Relaxed structures: Cu2HgSiS4

In Cu2HgSiS4, one Hg atom in 4 was replaced by Fe or Te. All runs used one cell of 32 atoms, in which the atoms and the lattice relaxed.

Cu2HgSiS4 (Pmn21), relaxed in HISS:
{"group": "Pmn2_1", "cell": {"a": 7.593, "b": 6.5, "c": 6.268}, "sites": [["Cu", "4b", 0.2484, 0.1738, 0.002], ["Hg", "2a", 0, 0.348, 0.5023], ["S", "2a", 0, 0.3642, 0.905], ["S", "2a", 0, 0.7041, 0.3343], ["S", "4b", 0.223, 0.8369, 0.871], ["Si", "2a", 0, 0.6797, 0.996]]}

Fe substituting for Hg in Cu2HgSiS4 (Pmn21), 1 in 4, spin-polarized, relaxed in HSE06:
32
Lattice="0 6.4918 -6.2508 0 -6.5044 -6.2637 -7.5836 -0.0063 -6.2572" pbc="T T T"
Cu -5.693 1.131 -15.636
S -3.81 -1.908 -13.529
S -5.884 1.022 -13.328
Cu -1.844 -1.164 -12.535
Hg -3.797 2.261 -12.485
Cu -5.723 -1.144 -12.443
S 0 2.038 -10.377
S -2.123 -1.041 -10.227
S -5.46 5.457 -10.221
S -5.581 -1.144 -10.13
S -3.765 -4.165 -9.955
S -3.818 2.333 -9.948
Hg 0 -2.243 -9.398
Si -3.799 -2.097 -9.4
Cu -5.717 1.082 -9.375
Cu -1.891 1.138 -9.378
Si -3.785 4.401 -9.394
S -3.774 -1.901 -7.272
S -1.687 -5.447 -7.059
S -1.699 1.028 -7.07
S -5.896 1.051 -7.052
S 0 4.118 -7.011
S 0 -2.347 -6.866
Si 0 -4.4 -6.276
Cu -5.739 -1.158 -6.278
Si 0 2.086 -6.326
Cu -1.861 -1.138 -6.186
Hg -3.786 2.268 -6.227
S 0 1.947 -4.191
S -2.002 -1.137 -3.873
Fe 0 -2.293 -3.171
Cu -1.867 1.088 -3.117

Fe substituting for Hg in Cu2HgSiS4 (Pmn21), 1 in 4, spin-polarized, relaxed in PBEsol:
32
Lattice="0 6.3706 -6.1668 0 -6.3797 -6.1762 -7.468 -0.0045 -6.1715" pbc="T T T"
Cu -5.619 1.116 -15.429
S -3.75 -1.825 -13.308
S -5.776 0.969 -13.175
Cu -1.797 -1.14 -12.371
Hg -3.737 2.226 -12.299
Cu -5.633 -1.112 -12.25
S 0 2.032 -10.17
S -2.077 -0.98 -10.131
S -5.391 5.395 -10.127
S -5.569 -1.121 -9.996
S -3.703 -4.144 -9.792
S -3.765 2.231 -9.787
Si -3.75 -2.049 -9.274
Cu -5.633 1.037 -9.255
Cu -1.849 1.12 -9.257
Si -3.718 4.326 -9.269
Hg 0 -2.198 -9.25
S -3.718 -1.82 -7.136
S -1.675 -5.373 -6.995
S -5.793 1.002 -6.99
S -1.692 0.974 -7.004
S 0 4.093 -6.97
S 0 -2.245 -6.75
Si 0 2.054 -6.255
Si 0 -4.314 -6.176
Cu -5.672 -1.136 -6.199
Cu -1.835 -1.107 -6.078
Hg -3.731 2.231 -6.127
S 0 1.881 -4.11
S -1.899 -1.117 -3.825
Fe 0 -2.249 -3.115
Cu -1.835 1.042 -3.083

Fe substituting for Hg in Cu2HgSiS4 (Pmn21), 1 in 4, spin-polarized, relaxed in r2SCAN:
32
Lattice="0 6.4163 -6.2185 0 -6.4334 -6.2362 -7.5498 -0.0086 -6.2273" pbc="T T T"
Cu -5.676 1.113 -15.566
S -3.794 -1.857 -13.451
S -5.858 0.985 -13.289
Cu -1.83 -1.157 -12.48
Cu -5.695 -1.131 -12.372
Hg -3.779 2.222 -12.402
S 0 2.014 -10.301
S -2.118 -1.009 -10.213
S -5.431 5.416 -10.204
S -5.585 -1.137 -10.092
S -3.743 -4.156 -9.876
S -3.807 2.269 -9.867
Si -3.785 -2.07 -9.354
Hg 0 -2.207 -9.336
Cu -5.7 1.049 -9.335
Cu -1.874 1.122 -9.339
Si -3.765 4.355 -9.345
S -3.755 -1.848 -7.224
S -1.678 -5.405 -7.053
S -1.692 0.994 -7.062
S -5.872 1.02 -7.045
S 0 4.102 -6.991
S 0 -2.29 -6.808
Cu -5.719 -1.148 -6.253
Si 0 2.061 -6.304
Si 0 -4.357 -6.243
Hg -3.77 2.231 -6.175
Cu -1.854 -1.122 -6.145
S 0 1.901 -4.166
S -1.965 -1.128 -3.865
Fe 0 -2.268 -3.148
Cu -1.85 1.058 -3.107

Fe substituting for Hg in Cu2HgSiS4 (Pmn21), 1 in 4, spin-polarized, relaxed in r2SCAN+rVV10:
32
Lattice="0 6.3801 -6.1972 0 -6.3998 -6.2176 -7.5158 -0.0099 -6.2074" pbc="T T T"
Cu -5.652 1.105 -15.514
S -3.778 -1.847 -13.406
S -5.828 0.974 -13.249
Cu -1.82 -1.157 -12.439
Hg -3.763 2.206 -12.358
Cu -5.669 -1.129 -12.328
S 0 1.999 -10.266
S -2.105 -1.002 -10.186
S -5.41 5.388 -10.176
S -5.564 -1.131 -10.062
S -3.725 -4.143 -9.845
S -3.791 2.247 -9.834
Hg 0 -2.192 -9.304
Si -3.767 -2.061 -9.325
Cu -5.675 1.042 -9.303
Cu -1.864 1.114 -9.307
Si -3.749 4.329 -9.314
S -3.737 -1.837 -7.199
S -1.675 -5.38 -7.036
S -5.841 1.01 -7.026
S -1.688 0.983 -7.042
S 0 4.085 -6.974
S 0 -2.272 -6.789
Si 0 2.049 -6.284
Si 0 -4.335 -6.226
Cu -5.695 -1.147 -6.232
Hg -3.753 2.215 -6.15
Cu -1.847 -1.119 -6.121
S 0 1.891 -4.15
S -1.952 -1.121 -3.854
Fe 0 -2.255 -3.139
Cu -1.841 1.052 -3.096

Fe substituting for Hg in Cu2HgSiS4 (Pmn21), 1 in 4, spin-polarized, relaxed in HISS:
32
Lattice="0 6.4767 -6.2319 0 -6.4881 -6.2436 -7.5566 -0.0057 -6.2378" pbc="T T T"
Cu -5.67 1.127 -15.585
S -3.795 -1.921 -13.492
S -5.865 1.031 -13.279
Cu -1.843 -1.157 -12.492
Hg -3.782 2.245 -12.45
Cu -5.699 -1.138 -12.412
S 0 2.032 -10.353
S -2.113 -1.047 -10.184
S -5.444 5.435 -10.179
S -5.546 -1.137 -10.1
S -3.754 -4.143 -9.936
S -3.802 2.339 -9.93
Hg 0 -2.231 -9.368
Si -3.784 -2.093 -9.371
Si -3.773 4.39 -9.365
Cu -5.692 1.084 -9.345
Cu -1.887 1.132 -9.347
S -3.762 -1.915 -7.255
S -1.681 -5.426 -7.031
S -1.692 1.037 -7.041
S -5.876 1.057 -7.025
S 0 4.102 -6.978
S 0 -2.351 -6.852
Si 0 -4.389 -6.255
Cu -5.713 -1.151 -6.254
Si 0 2.083 -6.3
Cu -1.857 -1.132 -6.174
Hg -3.775 2.251 -6.213
S 0 1.955 -4.178
S -2.01 -1.131 -3.863
Fe 0 -2.277 -3.16
Cu -1.864 1.09 -3.107

Te substituting for Hg in Cu2HgSiS4 (Pmn21), 1 in 4, spin-polarized, relaxed in HSE06:
32
Lattice="0 6.4962 -6.4085 0 -6.4572 -6.368 -7.694 0.0195 -6.3883" pbc="T T T"
Cu -5.851 1.398 -15.852
S -3.832 -1.834 -13.875
S -5.981 1.119 -13.538
Cu -5.751 -1.113 -12.76
Hg -3.776 2.358 -12.755
Cu -1.963 -1.031 -12.717
S 0 1.549 -10.949
S -5.507 -1.001 -10.475
S -2.11 -0.95 -10.369
S -5.584 5.527 -10.389
S -3.859 -4.062 -10.2
S -3.835 2.415 -10.22
Cu -5.707 1.133 -9.653
Si -3.846 4.501 -9.666
Hg 0 -2.167 -9.558
Si -3.848 -1.976 -9.646
Cu -1.843 1.379 -9.463
Te 0 3.512 -9.255
S -3.862 -1.853 -7.486
S -5.944 1.067 -7.351
S -1.75 -5.409 -7.331
S -1.713 1.1 -7.149
S 0 -2.325 -6.988
S 0 4.201 -6.766
Si 0 -4.423 -6.606
Cu -1.943 -1.132 -6.372
Hg -3.918 2.339 -6.367
Cu -5.731 -1.051 -6.329
Si 0 2.09 -6.296
S 0 1.902 -4.183
S -2.187 -1.021 -4.087
Cu -1.987 1.113 -3.265

Te substituting for Hg in Cu2HgSiS4 (Pmn21), 1 in 4, spin-polarized, relaxed in PBEsol:
32
Lattice="0 6.3837 -6.3248 0 -6.3474 -6.2868 -7.594 0.0181 -6.3058" pbc="T T T"
Cu -5.766 1.373 -15.66
S -3.778 -1.768 -13.648
S -5.883 1.051 -13.392
Cu -5.683 -1.093 -12.597
Hg -3.739 2.298 -12.575
Cu -1.935 -0.998 -12.549
S 0 1.453 -10.804
S -5.484 -0.977 -10.364
S -2.091 -0.884 -10.262
S -5.503 5.482 -10.281
S -3.792 2.317 -10.056
S -3.802 -4.048 -10.037
Hg 0 -2.123 -9.451
Si -3.811 -1.941 -9.512
Cu -5.643 1.1 -9.533
Si -3.783 4.425 -9.531
Cu -1.828 1.355 -9.354
Te 0 3.431 -9.111
S -1.746 -5.344 -7.269
S -3.816 -1.786 -7.343
S -5.848 1.021 -7.288
S -1.711 1.032 -7.087
S 0 -2.221 -6.891
S 0 4.214 -6.629
Si 0 -4.338 -6.528
Cu -1.911 -1.111 -6.291
Hg -3.855 2.28 -6.269
Cu -5.659 -1.016 -6.243
Si 0 2.069 -6.243
S -2.11 -0.995 -4.058
S 0 1.842 -4.112
Cu -1.951 1.082 -3.227

Te substituting for Hg in Cu2HgSiS4 (Pmn21), 1 in 4, spin-polarized, relaxed in r2SCAN:
32
Lattice="0 6.4472 -6.4043 0 -6.3831 -6.3381 -7.6666 0.032 -6.3712" pbc="T T T"
Cu -5.848 1.44 -15.806
S -3.809 -1.764 -13.822
S -5.957 1.1 -13.518
Cu -5.726 -1.079 -12.735
Cu -1.947 -0.999 -12.679
Hg -3.754 2.343 -12.705
S 0 1.516 -10.939
S -5.484 -0.942 -10.485
S -2.113 -0.897 -10.361
S -5.553 5.518 -10.394
S -3.819 2.386 -10.166
S -3.848 -4.03 -10.133
Si -3.845 -1.925 -9.615
Cu -5.687 1.146 -9.629
Si -3.822 4.49 -9.649
Hg 0 -2.099 -9.515
Cu -1.818 1.408 -9.435
Te 0 3.496 -9.219
S -3.857 -1.796 -7.451
S -5.925 1.044 -7.366
S -1.742 -5.372 -7.333
S -1.71 1.068 -7.147
S 0 -2.262 -6.939
S 0 4.201 -6.715
Si 0 -4.374 -6.585
Cu -1.941 -1.111 -6.364
Cu -5.719 -1.031 -6.308
Si 0 2.07 -6.279
Hg -3.912 2.311 -6.334
S 0 1.866 -4.163
S -2.182 -0.975 -4.114
Cu -1.98 1.114 -3.258

Te substituting for Hg in Cu2HgSiS4 (Pmn21), 1 in 4, spin-polarized, relaxed in r2SCAN+rVV10:
32
Lattice="0 6.4127 -6.3878 0 -6.3432 -6.316 -7.6259 0.0347 -6.3519" pbc="T T T"
Cu -5.815 1.434 -15.761
S -3.786 -1.749 -13.777
S -5.922 1.097 -13.483
Cu -5.696 -1.071 -12.699
Hg -3.737 2.327 -12.665
Cu -1.943 -0.984 -12.632
S 0 1.513 -10.906
S -5.471 -0.937 -10.457
S -5.521 5.5 -10.365
S -2.105 -0.878 -10.329
S -3.827 -4.01 -10.102
S -3.799 2.368 -10.138
Si -3.829 -1.911 -9.585
Cu -5.657 1.145 -9.6
Si -3.797 4.467 -9.621
Hg 0 -2.077 -9.484
Cu -1.811 1.4 -9.409
Te 0 3.497 -9.184
S -3.839 -1.783 -7.425
S -1.737 -5.341 -7.313
S -5.889 1.036 -7.349
S -1.704 1.062 -7.131
S 0 -2.237 -6.922
S 0 4.192 -6.687
Si 0 -4.344 -6.565
Cu -1.93 -1.106 -6.347
Cu -5.683 -1.019 -6.28
Si 0 2.064 -6.26
Hg -3.889 2.293 -6.313
S -2.155 -0.972 -4.105
S 0 1.859 -4.147
Cu -1.969 1.11 -3.248

Te substituting for Hg in Cu2HgSiS4 (Pmn21), 1 in 4, spin-polarized, relaxed in HISS:
32
Lattice="0 6.4687 -6.3606 0 -6.457 -6.348 -7.6721 0.0058 -6.3543" pbc="T T T"
Cu -5.763 1.213 -15.875
S -3.817 -1.895 -13.824
S -5.974 1.112 -13.529
Cu -5.743 -1.126 -12.752
Hg -3.803 2.285 -12.692
Cu -2.003 -1.035 -12.647
S 0 1.776 -10.749
S -5.431 -1.004 -10.471
S -2.08 -1.035 -10.322
S -5.592 5.427 -10.329
S -3.841 -4.092 -10.167
S -3.832 2.371 -10.173
Si -3.822 -2.028 -9.611
Cu -5.695 1.097 -9.559
Si -3.85 4.435 -9.617
Hg 0 -2.251 -9.49
Cu -1.909 1.207 -9.521
S -3.855 -1.901 -7.47
S -5.945 1.064 -7.256
S -1.727 -5.399 -7.25
S -1.698 1.106 -7.175
S 0 -2.347 -6.971
S 0 4.161 -6.613
Si 0 -4.421 -6.467
Cu -1.929 -1.131 -6.397
Cu -5.67 -1.041 -6.293
Si 0 2.014 -6.273
Hg -3.869 2.279 -6.338
S 0 1.842 -4.172
S -2.241 -1.01 -4.117
Cu -1.977 1.091 -3.204
Te 0 -2.51 -2.684
